Relaxed structures from a DFT study of interstitial Cu in Y2O3 (Ia-3)

They can include metastable forms and reference structures, such as a clean host or a free molecule. Learned potentials proposed many of the starting structures, and made any amorphous part.

A periodic cell (CuO96Y64, charge +3, atomic moments summing to 1.8 μB), relaxed in r2SCAN:
161
Lattice="-10.6087 -10.6087 0 -10.6087 0 -10.6087 0 -10.6087 -10.6087" pbc="T T T"
O -12.279 -12.046 -19.978
O -14.671 -14.24 -19.777
O -17.278 -16.923 -19.735
Y -13.57 -16.096 -18.581
Cu -13.26 -13.261 -18.565
Y -12.95 -10.425 -18.549
Y -16.096 -13.277 -18.255
Y -10.587 -7.943 -18.21
O -14.475 -11.848 -17.583
O -17.282 -14.907 -17.39
O -11.849 -12.281 -17.353
O -9.243 -9.599 -17.396
O -16.966 -19.712 -17.3
O -14.857 -17.403 -17.292
O -14.242 -14.475 -17.152
O -19.726 -17.304 -16.953
O -12.085 -9.24 -16.918
Y -13.243 -18.245 -15.892
Y -15.93 -15.957 -15.89
Y -18.578 -13.616 -15.891
Y -10.585 -10.591 -15.868
Y -7.955 -8.309 -15.918
Y -13.277 -12.951 -15.729
O -14.429 -19.831 -14.874
O -17.389 -17.282 -14.897
O -9.124 -11.988 -14.875
O -14.43 -9.243 -14.903
O -12.114 -14.556 -14.837
O -11.646 -17.411 -14.535
O -16.922 -14.43 -14.547
O -14.907 -12.085 -14.544
O -9.592 -9.132 -14.544
O -11.648 -6.795 -14.522
O -14.533 -16.952 -14.429
O -19.826 -14.873 -14.422
O -9.23 -14.875 -14.415
O -11.987 -11.663 -14.423
O -6.693 -9.553 -14.425
Y -15.917 -18.57 -13.602
Y -10.587 -13.278 -13.581
Y -18.212 -15.908 -13.26
Y -8.297 -10.604 -13.255
Y -2.993 -10.591 -13.29
Y -12.905 -5.326 -13.274
Y -12.919 -15.93 -13.231
Y -13.616 -10.587 -13.248
Y -10.604 -18.56 -12.92
Y -15.922 -13.26 -12.9
Y -5.325 -13.243 -12.941
Y -10.613 -7.957 -12.909
O -11.988 -20.178 -12.093
O -9.219 -16.968 -12.097
O -14.538 -14.865 -12.108
O -17.304 -11.648 -12.1
O -6.682 -11.647 -12.106
O -11.995 -9.555 -12.113
O -9.239 -6.32 -12.085
O -11.644 -14.429 -11.977
O -20.207 -12.091 -11.974
O -9.569 -12.092 -11.995
O -14.872 -9.117 -12
O -4.266 -9.111 -11.986
O -6.359 -6.792 -11.998
O -11.614 -3.827 -11.978
O -17.417 -14.526 -11.662
O -14.422 -11.981 -11.664
O -3.798 -11.966 -11.684
O -9.12 -9.219 -11.664
O -12.092 -17.299 -11.647
O -6.788 -14.533 -11.647
O -12.09 -6.669 -11.619
Y -13.244 -2.962 -10.792
Y -10.591 -21.173 -10.631
Y -7.957 -18.213 -10.604
Y -15.911 -15.904 -10.609
Y -10.607 -15.911 -10.599
Y -13.257 -13.6 -10.604
Y -18.552 -12.905 -10.63
Y -7.986 -12.92 -10.626
Y -15.911 -10.61 -10.607
Y -10.617 -10.608 -10.607
Y -5.313 -10.599 -10.618
Y -13.261 -8.317 -10.618
Y -2.669 -8.276 -10.63
Y -7.951 -7.615 -10.613
Y -10.564 -5.327 -10.626
O -9.109 -14.538 -9.56
O -12.104 -11.982 -9.565
O -17.404 -9.217 -9.569
O -6.802 -9.231 -9.571
O -14.435 -6.673 -9.603
O -3.82 -6.673 -9.572
O -9.118 -3.925 -9.553
O -6.379 -12.115 -9.252
O -9.555 -17.418 -9.222
O -14.869 -14.417 -9.235
O -16.968 -12.098 -9.236
O -11.656 -9.11 -9.233
O -1.055 -9.118 -9.229
O -9.57 -6.788 -9.229
O -11.981 -14.87 -9.112
O -9.239 -11.645 -9.125
O -14.54 -9.553 -9.118
O -3.947 -9.533 -9.102
O -6.69 -6.343 -9.124
O -9.239 -1.006 -9.132
O -12.046 -4.064 -8.938
Y -10.613 -13.257 -8.296
Y -15.934 -7.969 -8.312
Y -5.322 -7.927 -8.298
Y -10.424 -2.636 -8.266
Y -8.317 -15.922 -7.956
Y -18.204 -10.599 -7.957
Y -12.921 -10.613 -7.953
Y -7.636 -10.587 -7.974
Y -2.991 -5.3 -7.959
Y -8.275 -5.325 -7.939
Y -10.591 -7.986 -7.615
Y -5.3 -2.655 -7.617
O -14.539 -11.652 -6.801
O -9.222 -9.57 -6.788
O -11.965 -6.379 -6.81
O -1.372 -6.36 -6.794
O -6.673 -4.268 -6.787
O -9.553 -14.423 -6.676
O -11.651 -12.105 -6.678
O -6.342 -9.124 -6.684
O -4.255 -6.803 -6.679
O -9.533 -3.798 -6.661
O -6.794 -11.987 -6.36
O -6.803 -1.375 -6.353
O -12.092 -9.239 -6.34
O -9.11 -6.682 -6.342
O -3.807 -3.931 -6.348
Y -10.61 -15.911 -5.306
Y -13.264 -12.921 -5.309
Y -15.913 -10.61 -5.313
Y -10.61 -10.617 -5.303
Y -5.348 -10.586 -5.287
Y -7.961 -8.297 -5.3
Y -2.651 -7.596 -5.295
Y -10.599 -5.313 -5.295
Y -5.295 -5.305 -5.306
Y -7.926 -2.993 -5.287
O -9.103 -11.995 -4.251
O -6.792 -6.694 -4.249
O -1.49 -3.932 -4.249
O -9.553 -9.12 -3.915
O -6.343 -3.82 -3.918
O -4.268 -1.483 -3.935
O -11.983 -11.657 -3.805
O -6.673 -9.592 -3.828
O -3.917 -6.358 -3.799
Y -10.599 -13.261 -3.013
Y -5.299 -7.955 -3.004
Y -8.308 -10.613 -2.653
Y -7.615 -5.308 -2.657
O -3.925 -4.249 -1.49
O -6.32 -6.781 -1.369
O -9.132 -9.24 -1.016
Y -5.327 -5.322 -0.045

A periodic cell (CuO96Y64, charge -1), relaxed in r2SCAN:
161
Lattice="-10.6087 -10.6087 0 -10.6087 0 -10.6087 0 -10.6087 -10.6087" pbc="T T T"
O -12.123 -12.008 -20.046
O -14.883 -14.415 -19.851
O -17.294 -16.964 -19.741
Y -13.609 -15.853 -18.625
Y -12.916 -10.598 -18.563
Y -15.906 -13.257 -18.243
Y -10.61 -7.972 -18.248
O -17.299 -14.858 -17.412
O -14.544 -11.648 -17.404
O -9.227 -9.56 -17.41
O -16.957 -19.73 -17.299
O -14.884 -17.349 -17.329
O -11.634 -12.1 -17.258
O -19.722 -17.286 -16.962
O -14.416 -14.515 -16.963
O -12.086 -9.219 -16.95
Y -13.267 -18.087 -15.956
Y -15.92 -15.889 -15.927
Y -10.593 -15.874 -15.92
Y -18.576 -13.625 -15.896
Y -13.254 -12.904 -15.919
Y -15.901 -10.609 -15.91
Y -10.603 -10.602 -15.916
Y -5.319 -10.624 -15.891
Y -7.948 -8.294 -15.922
O -14.47 -19.75 -14.995
O -17.388 -17.292 -14.875
O -12.093 -14.508 -14.873
O -9.107 -11.98 -14.868
O -14.398 -9.23 -14.873
O -11.642 -17.353 -14.562
O -16.951 -14.41 -14.534
O -14.855 -12.099 -14.532
O -9.554 -9.106 -14.54
O -11.637 -6.788 -14.544
O -14.527 -16.913 -14.432
O -19.821 -14.905 -14.418
O -9.227 -14.856 -14.41
O -11.977 -11.636 -14.416
O -6.678 -9.566 -14.412
Y -15.881 -18.573 -13.616
Y -10.605 -13.243 -13.606
Y -18.211 -15.919 -13.259
Y -12.899 -15.889 -13.262
Y -13.592 -10.607 -13.261
Y -8.309 -10.604 -13.259
Y -12.891 -5.337 -13.253
Y -10.627 -18.595 -12.985
Y -2.949 -10.753 -12.967
Y -15.893 -13.257 -12.918
Y -5.336 -13.268 -12.882
Y -10.596 -7.964 -12.916
O -12.029 -20.005 -12.076
O -9.237 -16.979 -12.127
O -14.515 -14.86 -12.101
O -17.219 -11.636 -12.109
O -6.742 -11.645 -12.092
O -11.971 -9.587 -12.101
O -9.2 -6.382 -12.097
O -11.635 -14.401 -11.99
O -19.961 -12.16 -12
O -9.581 -12.097 -11.977
O -14.856 -9.114 -11.989
O -4.274 -9.134 -11.965
O -6.314 -6.804 -11.99
O -11.532 -4.063 -12.012
O -12.107 -17.243 -11.66
O -17.374 -14.545 -11.657
O -12.09 -6.751 -11.65
O -6.816 -14.547 -11.645
O -14.389 -11.984 -11.649
O -9.105 -9.233 -11.643
O -4.052 -12.062 -11.485
Y -13.124 -2.905 -10.765
Y -7.978 -18.255 -10.637
Y -15.894 -15.911 -10.617
Y -10.599 -15.925 -10.634
Y -13.248 -13.604 -10.613
Y -18.517 -12.936 -10.583
Y -7.97 -12.918 -10.606
Y -15.893 -10.607 -10.609
Y -10.598 -10.602 -10.6
Y -5.363 -10.587 -10.581
Y -13.254 -8.314 -10.609
Y -2.637 -8.263 -10.588
Y -7.933 -7.61 -10.611
Y -10.59 -5.366 -10.572
Y -15.89 -5.29 -10.615
O -9.112 -14.545 -9.571
O -12.097 -11.987 -9.566
O -17.402 -9.234 -9.581
O -14.414 -6.685 -9.584
O -9.089 -3.949 -9.555
O -6.816 -9.204 -9.531
O -3.803 -6.655 -9.549
O -9.562 -17.412 -9.248
O -14.863 -14.405 -9.234
O -16.927 -12.083 -9.221
O -6.39 -12.095 -9.21
O -11.64 -9.113 -9.23
O -1.053 -9.14 -9.243
O -9.514 -6.827 -9.211
O -11.966 -4.25 -9.155
O -11.982 -14.88 -9.131
O -9.235 -11.652 -9.094
O -14.525 -9.566 -9.105
O -3.941 -9.543 -9.102
O -6.661 -6.328 -9.12
O -9.239 -1.064 -9.149
Y -10.604 -13.285 -8.322
Y -15.915 -7.949 -8.308
Y -5.293 -7.938 -8.292
Y -10.6 -2.645 -8.295
Y -8.294 -15.925 -7.97
Y -18.243 -10.607 -7.983
Y -12.911 -10.614 -7.973
Y -7.591 -10.6 -7.963
Y -8.276 -5.296 -7.952
Y -2.988 -5.296 -7.96
Y -10.605 -7.912 -7.625
Y -5.308 -2.647 -7.62
O -9.18 -9.476 -6.883
O -14.538 -11.655 -6.806
O -11.975 -6.279 -6.826
O -1.371 -6.338 -6.805
O -6.666 -4.256 -6.792
O -9.56 -14.422 -6.69
O -11.616 -12.127 -6.701
O -6.315 -9.111 -6.678
O -4.252 -6.783 -6.678
O -9.537 -3.792 -6.677
O -12.11 -9.166 -6.41
O -3.81 -3.919 -6.358
O -6.806 -1.377 -6.357
O -6.828 -11.972 -6.316
O -9.107 -6.651 -6.334
Y -10.372 -10.659 -5.459
Y -10.598 -15.889 -5.296
Y -13.288 -12.929 -5.332
Y -7.912 -8.26 -5.318
Y -2.638 -7.607 -5.311
Y -5.292 -5.294 -5.292
Y -7.946 -2.99 -5.296
Cu -12.791 -10.197 -4.751
O -6.775 -6.67 -4.261
O -9.178 -12.018 -4.236
O -1.484 -3.838 -4.233
O -9.488 -9.125 -3.993
O -6.355 -3.821 -3.923
O -4.251 -1.527 -3.88
O -6.649 -9.553 -3.814
O -3.914 -6.356 -3.824
Y -5.284 -7.954 -2.995
Y -10.635 -13.26 -2.828
Y -8.26 -10.613 -2.65
Y -7.616 -5.313 -2.648
O -1.445 -1.485 -1.61
O -3.898 -4.267 -1.525
O -6.352 -6.809 -1.387
O -9.147 -9.267 -1.099
Y -0.144 -0.17 -0.184

A periodic cell (CuO96Y64, charge -3), relaxed in r2SCAN:
161
Lattice="-10.6087 -10.6087 0 -10.6087 0 -10.6087 0 -10.6087 -10.6087" pbc="T T T"
O -12.115 -12.008 -20.041
O -14.856 -14.42 -19.855
O -17.286 -16.971 -19.748
Y -13.602 -15.856 -18.619
Y -12.898 -10.594 -18.565
Y -15.884 -13.255 -18.228
Y -10.602 -7.972 -18.245
O -17.301 -14.865 -17.428
O -14.478 -11.645 -17.4
O -9.217 -9.571 -17.413
O -16.94 -19.728 -17.3
O -14.88 -17.352 -17.322
O -11.607 -12.1 -17.255
O -19.717 -17.329 -16.958
O -14.4 -14.519 -16.959
O -12.079 -9.221 -16.947
Y -18.676 -13.523 -16.037
Y -13.265 -18.111 -15.945
Y -15.938 -15.859 -15.916
Y -10.589 -15.881 -15.918
Y -13.24 -12.903 -15.917
Y -15.857 -10.6 -15.906
Y -10.593 -10.597 -15.917
Y -7.932 -8.297 -15.924
Y -10.594 -5.301 -15.893
O -14.429 -19.77 -14.95
O -17.388 -17.288 -14.874
O -12.087 -14.512 -14.871
O -9.095 -11.975 -14.886
O -14.362 -9.216 -14.845
O -11.638 -17.355 -14.558
O -16.932 -14.4 -14.532
O -14.812 -12.099 -14.515
O -9.545 -9.097 -14.549
O -11.654 -6.802 -14.531
O -14.524 -16.914 -14.426
O -19.839 -14.886 -14.436
O -9.215 -14.857 -14.414
O -11.961 -11.633 -14.415
O -6.66 -9.559 -14.414
Y -15.875 -18.564 -13.605
Y -10.593 -13.246 -13.616
Y -18.216 -15.875 -13.289
Y -12.894 -15.89 -13.252
Y -13.581 -10.608 -13.252
Y -8.297 -10.598 -13.267
Y -12.887 -5.323 -13.25
Y -10.612 -18.603 -12.994
Y -2.961 -10.737 -12.975
Y -15.887 -13.261 -12.926
Y -5.331 -13.26 -12.878
Y -10.585 -7.945 -12.92
O -12.03 -19.995 -12.078
O -9.229 -16.975 -12.124
O -14.503 -14.859 -12.089
O -17.209 -11.637 -12.098
O -6.733 -11.637 -12.098
O -11.974 -9.551 -12.129
O -9.195 -6.359 -12.103
O -11.624 -14.394 -11.993
O -19.971 -12.151 -11.966
O -9.573 -12.088 -12.034
O -14.854 -9.111 -11.98
O -6.312 -6.788 -11.994
O -11.535 -4.045 -12.009
O -4.282 -9.124 -11.949
O -12.105 -17.234 -11.651
O -17.371 -14.535 -11.651
O -6.801 -14.55 -11.657
O -9.098 -9.211 -11.681
O -14.375 -11.978 -11.63
O -12.084 -6.734 -11.641
O -4.054 -12.054 -11.478
Y -13.125 -2.896 -10.762
Y -7.98 -18.251 -10.635
Y -15.892 -15.908 -10.614
Y -10.601 -15.897 -10.605
Y -5.28 -15.886 -10.606
Y -13.209 -13.598 -10.578
Y -18.513 -12.927 -10.584
Y -7.964 -12.901 -10.618
Y -15.886 -10.609 -10.609
Y -10.597 -10.592 -10.636
Y -13.247 -8.304 -10.61
Y -2.638 -8.257 -10.586
Y -7.924 -7.617 -10.606
Y -10.58 -5.352 -10.584
Y -5.383 -10.583 -10.546
O -9.088 -14.528 -9.577
O -12.065 -11.962 -9.576
O -17.4 -9.234 -9.579
O -14.408 -6.681 -9.584
O -9.082 -3.939 -9.553
O -6.824 -9.204 -9.532
O -3.809 -6.659 -9.545
O -9.191 -11.57 -9.284
O -9.559 -17.413 -9.246
O -14.859 -14.401 -9.229
O -16.925 -12.082 -9.216
O -6.378 -12.116 -9.193
O -11.642 -9.099 -9.248
O -1.048 -9.133 -9.246
O -9.517 -6.811 -9.215
O -11.974 -14.888 -9.124
O -14.529 -9.557 -9.11
O -3.933 -9.545 -9.091
O -6.662 -6.323 -9.114
O -11.955 -4.251 -9.15
O -9.234 -1.057 -9.137
Y -5.322 -7.97 -8.284
Y -15.909 -7.942 -8.31
Y -10.594 -2.643 -8.296
Y -10.446 -13.154 -8.227
Y -8.302 -15.925 -7.968
Y -18.23 -10.608 -7.978
Y -12.917 -10.623 -7.976
Y -8.276 -5.295 -7.953
Y -2.969 -5.294 -7.964
Y -7.668 -10.752 -7.842
Y -10.608 -7.913 -7.626
Y -5.307 -2.651 -7.617
O -9.164 -9.377 -6.889
O -14.571 -11.652 -6.819
O -1.378 -6.369 -6.802
O -11.977 -6.274 -6.812
O -6.67 -4.258 -6.79
O -9.628 -14.583 -6.716
O -11.749 -12.163 -6.722
O -6.304 -9.133 -6.655
O -4.262 -6.794 -6.673
O -9.537 -3.785 -6.676
O -12.136 -9.171 -6.439
O -3.826 -3.933 -6.362
O -9.095 -6.619 -6.326
O -6.801 -1.373 -6.35
O -6.614 -12.015 -6.246
Y -10.264 -10.767 -5.56
Y -13.292 -12.936 -5.342
Y -7.908 -8.257 -5.319
Y -2.638 -7.605 -5.309
Y -5.287 -5.298 -5.294
Y -7.938 -2.989 -5.298
Y -5.285 -0.011 -5.276
Cu -12.661 -10.233 -4.737
O -6.766 -6.666 -4.253
O -1.5 -3.85 -4.226
O -9.156 -12.01 -4.128
O -9.435 -9.111 -3.977
O -6.349 -3.817 -3.925
O -4.27 -1.519 -3.873
O -6.615 -9.552 -3.798
O -3.912 -6.344 -3.82
Y -5.276 -7.952 -2.989
Y -10.64 -13.224 -2.837
Y -8.251 -10.604 -2.644
Y -7.607 -5.314 -2.645
O -1.453 -1.467 -1.592
O -3.895 -4.263 -1.521
O -6.343 -6.807 -1.381
O -9.152 -9.262 -1.077
Y -0.145 -0.164 -0.186

A periodic cell (CuO96Y64, charge -2, atomic moments summing to 0.6 μB), relaxed in r2SCAN:
161
Lattice="-10.6087 -10.6087 0 -10.6087 0 -10.6087 0 -10.6087 -10.6087" pbc="T T T"
O -12.118 -12.014 -20.039
O -14.868 -14.424 -19.852
O -17.291 -16.974 -19.744
Y -13.605 -15.859 -18.619
Y -12.905 -10.602 -18.56
Y -15.886 -13.259 -18.232
Y -10.605 -7.98 -18.244
O -17.302 -14.862 -17.426
O -14.5 -11.651 -17.398
O -9.222 -9.573 -17.41
O -16.949 -19.733 -17.298
O -14.886 -17.355 -17.324
O -11.617 -12.105 -17.253
O -19.719 -17.32 -16.96
O -14.406 -14.522 -16.956
O -12.081 -9.226 -16.946
Y -18.631 -13.57 -15.971
Y -13.269 -18.104 -15.949
Y -15.933 -15.875 -15.922
Y -10.593 -15.879 -15.916
Y -13.243 -12.907 -15.916
Y -15.87 -10.608 -15.904
Y -10.597 -10.605 -15.915
Y -5.304 -10.625 -15.887
Y -7.941 -8.302 -15.922
Y -10.597 -5.302 -15.897
O -14.441 -19.771 -14.961
O -17.389 -17.294 -14.875
O -12.091 -14.514 -14.868
O -9.101 -11.982 -14.877
O -14.374 -9.226 -14.853
O -11.643 -17.359 -14.558
O -16.956 -14.399 -14.542
O -14.829 -12.106 -14.52
O -9.551 -9.105 -14.544
O -11.647 -6.804 -14.534
O -14.528 -16.916 -14.428
O -19.83 -14.9 -14.431
O -9.222 -14.86 -14.409
O -11.968 -11.637 -14.414
O -6.669 -9.566 -14.412
Y -15.881 -18.571 -13.607
Y -10.6 -13.248 -13.612
Y -18.216 -15.901 -13.274
Y -12.897 -15.892 -13.255
Y -13.586 -10.614 -13.254
Y -8.306 -10.605 -13.265
Y -12.89 -5.335 -13.249
Y -10.619 -18.604 -12.99
Y -2.961 -10.745 -12.97
Y -15.892 -13.264 -12.923
Y -5.336 -13.268 -12.879
Y -10.591 -7.96 -12.916
O -12.033 -20 -12.076
O -9.234 -16.978 -12.123
O -14.511 -14.864 -12.094
O -17.213 -11.643 -12.101
O -6.739 -11.643 -12.095
O -11.975 -9.57 -12.117
O -9.198 -6.375 -12.097
O -11.628 -14.401 -11.989
O -19.969 -12.157 -11.974
O -9.58 -12.095 -12.013
O -14.856 -9.118 -11.982
O -4.285 -9.132 -11.95
O -6.315 -6.802 -11.988
O -11.536 -4.058 -12.007
O -12.106 -17.239 -11.651
O -6.809 -14.553 -11.651
O -17.374 -14.544 -11.655
O -9.101 -9.226 -11.664
O -14.383 -11.986 -11.637
O -12.086 -6.747 -11.643
O -4.057 -12.062 -11.477
Y -13.125 -2.904 -10.759
Y -7.981 -18.257 -10.634
Y -15.895 -15.913 -10.612
Y -10.599 -15.912 -10.616
Y -13.228 -13.604 -10.594
Y -18.515 -12.935 -10.579
Y -7.972 -12.912 -10.62
Y -15.891 -10.613 -10.608
Y -10.6 -10.6 -10.623
Y -5.379 -10.592 -10.556
Y -13.251 -8.313 -10.608
Y -2.64 -8.263 -10.583
Y -7.93 -7.622 -10.603
Y -10.585 -5.362 -10.575
Y -15.891 -5.288 -10.608
O -9.095 -14.539 -9.569
O -12.08 -11.978 -9.572
O -17.404 -9.239 -9.58
O -14.412 -6.687 -9.581
O -9.087 -3.947 -9.551
O -6.833 -9.221 -9.513
O -3.807 -6.66 -9.544
O -9.564 -17.417 -9.246
O -14.859 -14.406 -9.23
O -16.926 -12.086 -9.215
O -6.392 -12.12 -9.198
O -9.218 -11.615 -9.215
O -11.643 -9.109 -9.238
O -1.053 -9.142 -9.243
O -9.515 -6.821 -9.211
O -11.967 -14.872 -9.115
O -14.53 -9.565 -9.107
O -3.938 -9.55 -9.093
O -6.663 -6.334 -9.114
O -11.96 -4.255 -9.147
O -9.236 -1.065 -9.137
Y -10.525 -13.22 -8.271
Y -15.915 -7.951 -8.309
Y -5.31 -7.962 -8.283
Y -10.595 -2.647 -8.291
Y -8.3 -15.936 -7.966
Y -18.238 -10.613 -7.978
Y -12.919 -10.623 -7.976
Y -8.278 -5.298 -7.95
Y -2.976 -5.297 -7.961
Y -7.638 -10.691 -7.892
Y -10.61 -7.912 -7.625
Y -5.31 -2.652 -7.617
O -9.169 -9.41 -6.891
O -14.561 -11.655 -6.81
O -1.375 -6.362 -6.805
O -11.979 -6.279 -6.814
O -6.67 -4.26 -6.79
O -9.597 -14.528 -6.702
O -11.708 -12.155 -6.714
O -6.311 -9.132 -6.662
O -4.258 -6.793 -6.674
O -9.539 -3.792 -6.673
O -12.121 -9.176 -6.422
O -3.821 -3.931 -6.36
O -6.806 -1.379 -6.351
O -6.685 -12 -6.277
O -9.102 -6.632 -6.326
Y -10.292 -10.743 -5.535
Y -13.295 -12.939 -5.336
Y -7.912 -8.26 -5.316
Y -2.638 -7.612 -5.309
Y -5.291 -5.3 -5.292
Y -7.944 -2.993 -5.295
Cu -12.703 -10.221 -4.746
O -6.771 -6.671 -4.254
O -9.159 -12.021 -4.16
O -1.492 -3.85 -4.227
O -9.464 -9.133 -3.992
O -6.353 -3.822 -3.924
O -4.261 -1.524 -3.874
O -6.631 -9.556 -3.803
O -3.914 -6.354 -3.822
Y -5.28 -7.958 -2.989
Y -10.639 -13.242 -2.827
Y -8.256 -10.612 -2.643
Y -7.613 -5.316 -2.645
O -1.454 -1.479 -1.597
O -3.898 -4.269 -1.521
O -6.349 -6.813 -1.382
O -9.152 -9.266 -1.086
Y -0.147 -0.17 -0.182

A periodic cell (CuO96Y64, charge +2, atomic moments summing to 0.9 μB), relaxed in r2SCAN:
161
Lattice="-10.6087 -10.6087 0 -10.6087 0 -10.6087 0 -10.6087 -10.6087" pbc="T T T"
O -12.281 -12.058 -19.965
O -14.868 -14.419 -19.887
O -17.295 -16.951 -19.739
Y -13.612 -16.081 -18.609
Cu -13.261 -13.261 -18.565
Y -12.91 -10.441 -18.521
Y -16.055 -13.306 -18.292
Y -10.582 -7.935 -18.205
O -14.439 -11.843 -17.58
O -17.277 -14.905 -17.394
O -9.227 -9.571 -17.392
O -16.96 -19.722 -17.297
O -14.874 -17.407 -17.294
O -14.24 -14.464 -17.166
O -11.654 -12.102 -17.244
O -19.72 -17.289 -16.95
O -12.07 -9.195 -16.91
Y -13.249 -18.239 -15.903
Y -15.911 -15.933 -15.898
Y -18.569 -13.61 -15.902
Y -10.582 -10.59 -15.873
Y -7.947 -8.295 -15.912
Y -13.206 -12.908 -15.781
O -14.424 -19.833 -14.872
O -17.379 -17.27 -14.891
O -9.099 -11.979 -14.854
O -14.424 -9.25 -14.91
O -12.103 -14.544 -14.848
O -14.87 -12.101 -14.559
O -11.649 -17.413 -14.54
O -16.929 -14.421 -14.546
O -9.555 -9.095 -14.522
O -11.647 -6.787 -14.52
O -14.527 -16.944 -14.433
O -19.828 -14.867 -14.419
O -9.233 -14.881 -14.419
O -11.967 -11.653 -14.376
O -6.679 -9.546 -14.419
Y -15.909 -18.562 -13.601
Y -10.574 -13.271 -13.578
Y -18.214 -15.902 -13.258
Y -13.61 -10.592 -13.253
Y -3.001 -10.598 -13.279
Y -12.912 -5.321 -13.269
Y -12.912 -15.923 -13.243
Y -8.292 -10.587 -13.249
Y -10.613 -18.569 -12.921
Y -15.912 -13.258 -12.912
Y -5.339 -13.251 -12.944
Y -10.608 -7.947 -12.905
O -11.995 -20.186 -12.089
O -9.234 -16.976 -12.103
O -14.535 -14.867 -12.109
O -17.302 -11.654 -12.103
O -6.68 -11.641 -12.103
O -11.991 -9.551 -12.112
O -9.243 -6.304 -12.075
O -11.643 -14.427 -11.981
O -20.202 -12.1 -11.976
O -9.565 -12.085 -11.986
O -14.875 -9.126 -12.002
O -4.264 -9.109 -11.982
O -6.359 -6.789 -11.996
O -11.651 -3.812 -11.963
O -12.098 -17.298 -11.65
O -17.412 -14.524 -11.66
O -6.814 -14.543 -11.668
O -14.422 -11.984 -11.665
O -3.81 -11.978 -11.674
O -9.122 -9.209 -11.646
O -12.098 -6.663 -11.612
Y -13.316 -3.005 -10.741
Y -10.611 -21.198 -10.624
Y -7.966 -18.227 -10.61
Y -15.91 -15.902 -10.61
Y -10.606 -15.913 -10.604
Y -13.256 -13.601 -10.607
Y -18.562 -12.911 -10.62
Y -7.977 -12.919 -10.629
Y -15.916 -10.617 -10.61
Y -10.613 -10.604 -10.606
Y -5.308 -10.597 -10.61
Y -13.264 -8.325 -10.621
Y -2.664 -8.283 -10.619
Y -7.955 -7.602 -10.606
Y -10.586 -5.3 -10.606
O -9.109 -14.536 -9.562
O -12.103 -11.984 -9.568
O -17.41 -9.233 -9.572
O -6.799 -9.223 -9.57
O -14.452 -6.718 -9.612
O -3.819 -6.672 -9.571
O -9.131 -3.913 -9.539
O -6.376 -12.101 -9.254
O -9.562 -17.408 -9.225
O -14.869 -14.413 -9.235
O -16.972 -12.105 -9.234
O -11.658 -9.114 -9.23
O -1.039 -9.115 -9.228
O -9.579 -6.779 -9.227
O -11.983 -14.869 -9.117
O -9.237 -11.649 -9.122
O -14.542 -9.573 -9.121
O -3.931 -9.535 -9.092
O -6.689 -6.336 -9.121
O -9.245 -1.008 -9.128
O -12.083 -4.07 -8.942
Y -10.611 -13.26 -8.299
Y -15.94 -7.978 -8.317
Y -5.317 -7.933 -8.298
Y -10.467 -2.607 -8.23
Y -8.308 -15.923 -7.96
Y -18.214 -10.599 -7.954
Y -12.921 -10.616 -7.955
Y -7.626 -10.595 -7.976
Y -2.992 -5.297 -7.958
Y -8.287 -5.318 -7.938
Y -10.596 -7.98 -7.615
Y -5.303 -2.653 -7.614
O -14.539 -11.652 -6.796
O -9.224 -9.577 -6.792
O -11.982 -6.378 -6.821
O -1.371 -6.34 -6.792
O -6.676 -4.264 -6.791
O -9.55 -14.417 -6.68
O -11.653 -12.108 -6.678
O -6.335 -9.134 -6.686
O -4.255 -6.799 -6.683
O -9.537 -3.812 -6.66
O -6.782 -12 -6.374
O -6.804 -1.377 -6.352
O -12.095 -9.241 -6.342
O -9.114 -6.691 -6.343
O -3.81 -3.929 -6.346
Y -10.606 -15.905 -5.304
Y -13.266 -12.921 -5.306
Y -10.611 -10.62 -5.303
Y -5.327 -10.613 -5.307
Y -7.958 -8.311 -5.307
Y -2.65 -7.588 -5.293
Y -10.606 -5.316 -5.303
Y -5.3 -5.309 -5.307
Y -7.936 -2.994 -5.284
Y -5.308 0 -5.309
O -9.11 -11.998 -4.254
O -6.792 -6.704 -4.268
O -1.491 -3.929 -4.248
O -9.554 -9.124 -3.917
O -6.349 -3.828 -3.927
O -4.27 -1.486 -3.932
O -11.987 -11.655 -3.805
O -6.67 -9.609 -3.838
O -3.923 -6.362 -3.802
Y -10.61 -13.264 -3.001
Y -5.305 -7.967 -3.009
Y -8.307 -10.62 -2.655
Y -7.621 -5.326 -2.664
O -3.946 -4.26 -1.537
O -6.358 -6.818 -1.391
O -9.143 -9.252 -1.022
Y -5.331 -5.323 -0.04
